Tetragonal AgCd2AlO4 from first principles

The starting structure is a calculated one from the Alexandria database (agm004872119).

The geometry is from r2SCAN (our DFT code, 500 eV cutoff) under symmetry constraints. Single-point runs followed with PBEsol+SOC (VASP). Values from the hybrid HSE06 (our DFT code) and PBEsol (our DFT code) follow a separate relaxation.

Computing times, on virtual CPUs of a shared AMD EPYC server
Method | k-points | One run
r2SCAN (our DFT code) | 10×10×10 | 2.2 min on 1 CPU
PBEsol (our DFT code) | 10×10×10 | 53 s on 1 CPU
PBEsol+SOC (VASP) | 10×10×10 | not given
rSCAN (VASP) | 10×10×10 | not given
mBEEF (VASP) | 10×10×10 | not given
HSE06 (our DFT code) | 8×8×8 | 60 s on 8 CPUs
One run is the wall time to compute the 8-atom cell from scratch, at fixed geometry with those k-points, plus any analysis of its bands, orbitals and charges, which differs between methods.

The density of states is a broadened average over interpolated bands, and can be 20% or more from the value at the Fermi level itself.

The crystal is tetragonal (I-42m). Its primitive cell in extended XYZ format, in Å:
8
Lattice="-2.5578 2.5578 4.3774 2.5578 -2.5578 4.3774 2.5578 2.5578 -4.3774" pbc="T T T"
O 1.029 -1.029 3.374
O 1.529 1.529 1.003
O -1.029 1.029 3.374
O 1.029 1.029 5.381
Al 0 0 4.377
Ag 0 0 0
Cd 2.558 0 2.189
Cd 0 2.558 2.189

Method | Band gap (eV) | Formation energy (eV/atom) | Volume per atom (Å³) | Density of states within 0.4 eV of E_F (states/eV per atom)
r2SCAN | 0.28 | −1.626 | 14.32 | n/a
HSE06 | 1.37 | −1.492 | 14.41 | n/a
PBEsol | 0.00 | −1.432 | 14.20 | 0.23
PBEsol+SOC | 0.00 | n/a | n/a | 0.22

At 0 K, r2SCAN finds no imaginary vibration at the zone centre, though PBEsol finds a vibration that is very soft or unstable.